Orthorhombic AlB7N7P from first principles

The starting structure is that of BN (P-6m2), with 1/8 of the N replaced by P and 1/8 of the B replaced by Al in one ordered arrangement.

PBE+D3(BJ): plane-wave DFT (VASP), gave the structure

Computing times, on virtual CPUs of a shared server
Method | k-points | One run
PBE+D3(BJ) (VASP) | 11×11×11 | 2.8 min on 8 CPUs
One run is the wall time to compute the 16-atom cell from scratch, at fixed geometry with those k-points, plus any analysis of its bands, orbitals and charges, which differs between methods.

A machine-learned potential finds that this structure, once disturbed, distorts and gains at least 706 meV per atom. The density of states is a broadened average over interpolated bands, and can be 20% or more from the value at the Fermi level itself. The orbitals' densities at the program's own Fermi level add up to more than the PBE+D3(BJ) density of states. Two such values in three are over 10% too low, and some by half. The formation energy's elemental references include orthorhombic P.

The crystal is orthorhombic, Imm2 (No. 44), with a = 2.619 Å, b = 26.140 Å, c = 4.788 Å. Its sites are B 4d (0, 0.3760, 0.977), 4d (0, 0.1240, 0.978), 2b (1/2, 0, 0.283), 4d (0, 0.2500, 0.665); N 4d (0, 0.1238, 0.642), 4d (0, 0.3754, 0.643), 2a (0, 0, 0.322), 4d (0, 1/4, 0.330); Al 2a (0, 0, 0.651); P 2b (0, 1/2, 0.440).

Formation energy (eV/atom): PBE+D3(BJ) gives −0.296
Volume per atom (Å³): PBE+D3(BJ) gives 10.24
Density of states within 0.4 eV of E_F (states/eV per atom): PBE+D3(BJ) gives 0.05

It has no band gap in PBE+D3(BJ), and the states at the Fermi level are mainly B p and P p. Local-orbital LDA in the program CP2K disagrees on the formation energy, giving −0.550 eV/atom. The tight-binding model GFN1-xTB has no result, as it relaxes the crystal to another structure.